Computed properties of HfPt2Hg (Fm-3m)

HfPt2Hg was built from HfPt2Zn (Fm-3m) by replacing Zn by Hg.

Method
VASP relaxed the cell in PBEsol, with PBE PAW potentials (Hf_pv, Pt, Hg), a 520 eV cutoff, Gaussian smearing of 0.1 eV. A copy was also relaxed with the machine-learned potential MACE-MPA-0.

Computing times, on virtual CPUs of a shared server
Method | k-points | One run
PBEsol (VASP) | 10×10×10 | 52 s on 1 CPU
revTPSS (VASP) | 10×10×10 | 3.1 min on 1 CPU
MACE-MPA-0 | n/a | under 1 s on 1 CPU
One run is the wall time to compute the 4-atom cell from scratch, at fixed geometry with those k-points, plus any analysis of its bands, orbitals and charges, which differs between methods.

A machine-learned potential finds that this structure, once disturbed, distorts and gains at least 67 meV per atom. The density of states is a broadened average over interpolated bands, and can be 20% or more from the value at the Fermi level itself. The Fermi velocity is from interpolated bands, which at times puts it 10 to 20% too low.

Structure
data_HfPt2Hg
_symmetry_space_group_name_H-M 'Fm-3m'
_symmetry_Int_Tables_number 225
_cell_length_a 6.524
_cell_length_b 6.524
_cell_length_c 6.524
_cell_angle_alpha 90
_cell_angle_beta 90
_cell_angle_gamma 90
loop_
_atom_site_label
_atom_site_fract_x
_atom_site_fract_y
_atom_site_fract_z
Hg1 0 0 0
Hf1 0 0 0.5
Pt1 0.25 0.25 0.25

Stability
At 0 K, PBEsol finds no imaginary vibration at the zone centre, though MACE-MPA-0 finds it unstable against strain.

Properties
Formation energy (eV/atom): PBEsol gives −0.658, MACE-MPA-0 gives −0.626
Volume per atom (Å³): PBEsol gives 17.36, MACE-MPA-0 gives 18.31
Density of states at E_F (states/eV per atom): PBEsol gives 0.44
Highest phonon at Γ (cm⁻¹): PBEsol gives 134, MACE-MPA-0 gives 119
Mean Fermi velocity (10⁵ m/s): PBEsol gives 7.5

It has no band gap in PBEsol, and the states at the Fermi level are mainly Pt d and Hf d. Local-orbital PBE in the program SIESTA disagrees on the formation energy, giving −0.876 eV/atom.